LaZn2GeO (Cmcm)

LaZn2GeO was derived from LaZn2GeN (Cmcm) by replacing N by C, then replacing C by O.

We optimised the atoms and lattice with plane-wave r2SCAN in VASP, keeping the symmetry. For comparison we relaxed it with PBEsol (VASP).

Computing times, on virtual CPUs of a shared Intel Xeon server
Method | k-points | One run
r2SCAN (VASP) | 9×9×5 | not given
r2SCAN (GPAW) | 9×9×5 | 35 min on 8 CPUs
PBEsol (VASP) | 9×9×5 | not given
One run is the wall time to compute the 10-atom cell from scratch, at fixed geometry with those k-points, plus any analysis of its bands, orbitals and charges, which differs between methods.

A machine-learned potential finds that this structure, once disturbed, distorts and gains at least 79 meV per atom. The density of states is a broadened average over interpolated bands, and can be 20% or more from the value at the Fermi level itself.

Orthorhombic, Cmcm (No. 63), with a = 3.931 Å, b = 11.194 Å, c = 7.789 Å
O 4a (0, 0, 0)
Zn 8f (0, 0.1787, 0.557)
Ge 4c (0, 0.2685, 1/4)
La 4c (0, 0.5457, 1/4)

Property | Method and value
Formation energy (eV/atom) | r2SCAN gives −1.102, PBEsol gives −1.020
Volume per atom (Å³) | r2SCAN gives 17.14, PBEsol gives 16.73
Density of states at E_F (states/eV per atom) | r2SCAN gives 0.27, PBEsol gives 0.40

It has no band gap in r2SCAN. The machine-learned potential MACE-MPA-0 has no result, as it relaxes the crystal to another structure.